Relaxed structures: InAl3B4As8

In InAl3B4As8, one As atom in 24 (site 7 of 8) was replaced by C, O or P. All runs used one cell of 48 atoms, in which the atoms and the lattice relaxed.

C substituting for As (site 7 of 8) in InAl3B4As8 (Cm), 1 in 24, relaxed in r2SCAN:
48
Lattice="5.5245 3.1894 -0.0006 -0.0001 6.3788 -0.0006 -0.0011 -2.1288 24.872" pbc="T T T"
As 3.695 2.133 0.535
As 1.841 5.301 0.536
As 5.512 5.322 0.535
In 3.685 2.128 3.091
In 1.844 5.314 3.092
In 5.523 5.321 3.091
As 1.841 1.065 4.444
As 0.001 4.256 4.45
As 3.686 4.253 4.45
B 1.84 1.061 6.502
B 3.681 4.25 6.505
B 5.523 7.44 6.505
As 0 -0.002 7.171
As 1.84 3.188 7.17
As 3.68 6.376 7.169
Al 0.002 -0.003 9.649
Al 1.841 3.19 9.649
Al 3.679 6.376 9.648
As 3.682 2.125 10.639
As 5.523 5.314 10.638
As 1.841 5.314 10.651
B -0.001 2.125 12.726
B 3.682 2.125 12.726
B 1.841 5.314 12.74
As 1.841 1.072 13.381
As 3.691 4.246 13.381
As 5.515 7.436 13.38
B 1.841 1.057 15.447
B 0.003 4.254 15.447
B 3.678 4.254 15.447
As 0.026 -0.016 16.112
As 1.841 3.218 16.111
As 3.656 6.363 16.111
Al 0.281 -0.165 18.595
Al 1.841 3.513 18.594
Al 3.4 6.214 18.594
As -0.001 2.124 19.302
As 3.682 2.124 19.302
C 1.841 5.314 19.402
B 1.841 5.313 20.968
B -0.001 2.124 21.356
B 3.682 2.124 21.356
As 1.841 1.054 21.94
As 0.005 4.254 21.94
As 3.676 4.254 21.94
Al 1.84 1.039 24.38
Al 0.017 4.26 24.38
Al 3.663 4.26 24.38

C substituting for As (site 7 of 8) in InAl3B4As8 (Cm), 1 in 24, relaxed in PBEsol (doubtful: it relaxed to a cell whose proportions differ from the given one's by over 8%):
48
Lattice="5.488 3.1684 -0.0002 0 6.3368 -0.0002 -0.0002 -2.1132 24.8819" pbc="T T T"
As 3.674 2.12 0.538
As 1.83 5.263 0.542
As 5.473 5.289 0.538
In 3.662 2.115 3.085
In 1.829 5.279 3.089
In 5.483 5.284 3.085
As 1.829 1.06 4.461
As 3.659 4.224 4.469
As 5.487 7.393 4.469
B 1.829 1.056 6.513
B 0 4.225 6.518
B 3.658 4.224 6.518
As 0.002 0 7.17
As 1.829 3.169 7.17
As 3.656 6.337 7.17
Al 0.004 -0.002 9.65
Al 1.829 3.171 9.65
Al 3.654 6.335 9.649
As 3.659 2.112 10.671
As 1.829 5.28 10.688
As 5.487 5.28 10.67
B 0 2.112 12.748
B 3.659 2.112 12.748
B 1.829 5.28 12.767
As 1.829 1.067 13.394
As 3.668 4.219 13.395
As 5.479 7.387 13.394
B 1.829 1.055 15.456
B 0.001 4.225 15.457
B 3.658 4.225 15.457
As 0.025 -0.015 16.109
As 1.829 3.196 16.109
As 3.634 6.322 16.109
Al 0.287 -0.167 18.59
Al 1.829 3.499 18.59
Al 3.371 6.17 18.59
As 0 2.111 19.304
As 3.659 2.111 19.304
C 1.829 5.28 19.42
B 1.829 5.279 20.985
B 0 2.111 21.358
B 3.659 2.111 21.358
As 1.829 1.043 21.922
As 0.01 4.229 21.921
As 3.648 4.229 21.921
Al 1.829 1.031 24.365
Al 0.023 4.235 24.365
Al 3.636 4.235 24.365

O substituting for As (site 7 of 8) in InAl3B4As8 (Cm), 1 in 24, relaxed in r2SCAN:
48
Lattice="5.5021 3.1795 0.0233 -0.0003 6.3596 0.0476 -0.0013 -1.9262 25.0345" pbc="T T T"
As 3.687 2.208 0.579
As 5.483 5.388 0.603
As 1.834 5.41 0.651
In 3.674 2.201 3.143
In 1.833 5.39 3.208
In 5.496 5.381 3.167
As 1.834 1.149 4.492
As 3.674 4.305 4.517
As 5.495 7.484 4.541
B 1.833 1.121 6.55
B 3.669 4.294 6.574
B 5.5 7.474 6.598
As 0.001 0.051 7.206
As 1.833 3.232 7.231
As 3.666 6.411 7.253
Al 0.002 0.033 9.686
Al 1.833 3.212 9.706
Al 3.665 6.392 9.733
As -0.001 2.147 10.698
As 3.668 2.146 10.698
As 1.833 5.32 10.727
B 0 2.129 12.785
B 3.668 2.128 12.785
B 1.833 5.307 12.812
As 1.834 1.056 13.417
As 3.684 4.247 13.456
As 5.486 7.426 13.48
B 1.834 1.016 15.48
B 0 4.233 15.53
B 3.667 4.233 15.53
As 1.834 3.144 16.08
As 0.039 -0.023 16.192
As 3.629 6.336 16.239
Al 1.835 3.563 18.455
Al 0.372 -0.162 18.75
Al 3.292 6.194 18.796
As 0.003 2.228 19.449
As 3.663 2.225 19.448
O 1.831 -0.47 19.992
B 0.019 2.387 21.527
B 3.646 2.387 21.526
B 1.831 5.717 21.456
As 1.832 1.403 22.242
As -0.002 4.535 22.158
As 3.666 4.534 22.157
Al 0.018 -1.828 24.566
Al 3.647 4.532 24.613
Al 1.833 1.369 24.672

O substituting for As (site 7 of 8) in InAl3B4As8 (Cm), 1 in 24, relaxed in PBEsol (doubtful: it relaxed to a cell whose proportions differ from the given one's by over 8%):
48
Lattice="5.4566 3.1509 0.024 -0.0005 6.3027 0.0491 -0.0019 -1.9032 25.0921" pbc="T T T"
As 3.655 2.172 0.576
As 5.436 5.324 0.6
As 1.818 5.351 0.683
In 3.643 2.196 3.127
In 5.451 5.345 3.15
In 1.817 5.352 3.226
As 1.819 1.162 4.524
As 3.655 4.274 4.551
As 5.438 7.423 4.574
B 1.818 1.122 6.576
B 3.64 4.264 6.603
B 5.452 7.415 6.627
As 0.002 0.06 7.223
As 1.818 3.214 7.247
As 3.634 6.362 7.272
Al 0.005 0.045 9.705
Al 1.819 3.197 9.724
Al 3.634 6.347 9.753
As 0 2.14 10.757
As 3.638 2.14 10.756
As 1.819 5.283 10.788
B 0.001 2.121 12.835
B 3.637 2.121 12.835
B 1.819 5.269 12.864
As 1.819 1.057 13.46
As 3.652 4.219 13.499
As 5.443 7.371 13.523
B 1.82 1.019 15.519
B 3.642 4.204 15.568
B 5.453 7.355 15.592
As 1.819 3.121 16.114
As 0.027 -0.01 16.218
As 3.612 6.293 16.266
Al 1.819 3.592 18.49
Al 0.386 -0.179 18.766
Al 3.244 6.119 18.812
As 0.01 2.208 19.481
As 3.623 2.203 19.48
O 1.813 5.79 20.11
B 1.814 5.632 21.522
B 0.016 2.358 21.56
B 3.616 2.357 21.56
As 3.638 4.476 22.185
As 5.449 7.627 22.211
As 1.816 1.38 22.272
Al 0.024 -1.827 24.594
Al 3.607 4.475 24.642
Al 1.816 1.362 24.703

P substituting for As (site 7 of 8) in InAl3B4As8 (Cm), 1 in 24, relaxed in r2SCAN:
48
Lattice="5.5857 3.2248 0 0 6.4497 0.0001 -0.0002 -2.1493 24.9864" pbc="T T T"
As 3.728 2.151 0.622
As 1.862 5.37 0.622
As 5.583 5.376 0.622
In 0.003 2.15 3.205
In 3.723 2.157 3.204
In 1.857 5.372 3.205
As 1.865 1.074 4.473
As 3.724 4.306 4.475
As 5.58 7.524 4.475
B 1.862 1.076 6.525
B -0.001 4.301 6.527
B 3.723 4.301 6.527
As 0 0.001 7.181
As 1.861 3.226 7.181
As 3.723 6.451 7.182
Al 0 0.001 9.648
Al 1.862 3.226 9.648
Al 3.723 6.45 9.649
As 0 2.151 10.625
As 3.724 2.151 10.625
As 1.861 5.375 10.628
B 0 2.15 12.704
B 3.724 2.15 12.704
B 1.862 5.375 12.707
As 1.862 1.078 13.35
As 3.726 4.299 13.35
As 5.583 7.524 13.35
B 1.862 1.073 15.415
B 0.002 4.301 15.415
B 3.722 4.301 15.415
As 0.008 -0.004 16.066
As 1.862 3.234 16.066
As 3.716 6.445 16.066
Al 0.052 -0.03 18.528
Al 1.862 3.284 18.528
Al 3.672 6.419 18.528
As 0 2.149 19.46
As 3.724 2.149 19.459
P 1.862 5.374 19.499
B 0 2.149 21.53
B 3.724 2.149 21.53
B 1.862 5.374 21.477
As 1.862 1.072 22.173
As 0.003 4.301 22.173
As 3.722 4.301 22.173
Al 1.862 1.069 24.635
Al 0.005 4.302 24.635
Al 3.719 4.302 24.635

P substituting for As (site 7 of 8) in InAl3B4As8 (Cm), 1 in 24, relaxed in PBEsol (doubtful: it relaxed to a cell whose proportions differ from the given one's by over 8%):
48
Lattice="5.5397 3.1978 0.0007 0 6.3956 0.0019 -0.0008 -2.1246 25.0437" pbc="T T T"
As 3.698 2.131 0.627
As 1.847 5.322 0.628
As 5.537 5.329 0.628
In 3.693 2.138 3.196
In 1.845 5.334 3.197
In 5.537 5.336 3.197
As 1.845 1.072 4.51
As 3.692 4.269 4.513
As 5.538 7.467 4.514
B 1.846 1.07 6.559
B -0.001 4.268 6.562
B 3.692 4.268 6.562
As 0 0.004 7.201
As 1.846 3.202 7.202
As 3.692 6.399 7.203
Al 0 0.005 9.673
Al 1.846 3.204 9.673
Al 3.691 6.4 9.674
As -0.001 2.137 10.679
As 3.692 2.137 10.679
As 1.846 5.335 10.685
B -0.001 2.136 12.751
B 3.693 2.136 12.751
B 1.846 5.334 12.757
As 1.846 1.073 13.386
As 3.695 4.266 13.387
As 5.536 7.464 13.388
B 1.846 1.069 15.448
B 0 4.268 15.449
B 3.692 4.268 15.449
As 0.007 -0.001 16.087
As 1.846 3.21 16.088
As 3.685 6.394 16.088
Al 0.056 -0.028 18.551
Al 1.846 3.267 18.552
Al 3.637 6.368 18.553
As 0 2.136 19.51
As 3.693 2.136 19.51
P 1.847 5.334 19.556
B 1.847 5.333 21.524
B 0 2.136 21.574
B 3.693 2.136 21.573
As 1.847 1.067 22.201
As 0.002 4.268 22.202
As 3.691 4.268 22.202
Al 1.847 1.064 24.663
Al 0.006 4.271 24.664
Al 3.688 4.271 24.664
